Orthorhombic MnFePtNi from first principles

The starting structure is that of NiFe (P4/mmm), with 1/2 of the Fe replaced by Pt and 1/2 of the Ni replaced by Mn in one ordered arrangement.

We optimised the atoms and lattice with plane-wave PBEsol in our DFT code, keeping the symmetry. For comparison we relaxed it with the hybrid HSE06 (our DFT code) and the machine-learned potential MACE-MPA-0.

Computing times, on virtual CPUs of a shared AMD EPYC server
Method | k-points | One run
PBEsol (our DFT code) | 11×11×5 | 2.8 min on 1 CPU
MS-PBEl (VASP) | 11×11×5 | not given
r2SCAN (our DFT code) | 11×11×5 | 2.4 min on 1 CPU
HSE06 (our DFT code) | 9×9×4 | 2.1 min on 12 CPUs
MACE-MPA-0 | n/a | under 1 s on 1 CPU
PBEsol+DMFT (w2dynamics) | 14×14×14 | not given
One run is the wall time to compute the 8-atom cell from scratch, at fixed geometry with those k-points, plus any analysis of its bands, orbitals and charges, which differs between methods. DMFT's k-points and times are for primitive cells, which can have fewer atoms, and one run covers its bands and all the iterations of its loop.

The relaxed crystal lies within 0.1 Å of the higher symmetry I-4m2. In a test of crystals so near a higher symmetry, about one in twenty had stopped over 1 meV per atom short of its minimum. The formation energy's elemental references include antiferromagnetic fcc Mn. HSE06 tends to make a metal's bands too wide and its moments too large, so a GGA is often nearer to measurement. The density of states is a broadened average over interpolated bands, and can be 20% or more from the value at the Fermi level itself. Bulk MnFePtNi was computed with one antiparallel order, which can lower its symmetry. At its relaxed geometry under PBEsol, the parallel order ends about 130 meV per magnetic atom higher, and no other order was tried.

The crystal is orthorhombic (Imm2). Its 8-atom cell in fractional coordinates:
a, b, c = 3.616, 3.663, 7.295 Å; α, β, γ = 90°, 90°, 90°
Mn 0.5 0 0.2483
Mn 0 0.5 0.7483
Fe 0 0 0.5007
Fe 0.5 0.5 0.0007
Ni 0 0.5 0.2493
Ni 0.5 0 0.7493
Pt 0 0 0.0016
Pt 0.5 0.5 0.5016

Formation energy (eV/atom): PBEsol gives −0.111, HSE06 gives −0.383, MACE-MPA-0 gives −0.170
Volume per atom (Å³): PBEsol gives 12.08, HSE06 gives 14.04, MACE-MPA-0 gives 13.03
Bulk modulus (GPa): PBEsol gives 180, MACE-MPA-0 gives 177
Density of states within 0.4 eV of E_F (states/eV per atom): PBEsol gives 1.30, HSE06 gives 0.33

It has no band gap in PBEsol, and the states at the Fermi level are mainly Fe d, Ni d and Mn d. It has none in HSE06 either. Dynamical mean-field theory (PBEsol+DMFT in w2dynamics; U = 6.6 eV and J = 0.82 eV on Fe d; U = 6 eV and J = 0.76 eV on Mn d; U = 8.5 eV and J = 0.93 eV on Ni d) describes the paramagnet at 600 K. Such results depend on U and J. The paramagnet is a bad metal, in which d electrons of Mn scatter too strongly to form quasiparticles, so it has no mass enhancement. It has unscreened d moments of up to 3.2 μB.

At 0 K, PBEsol finds no imaginary vibration at the zone centre.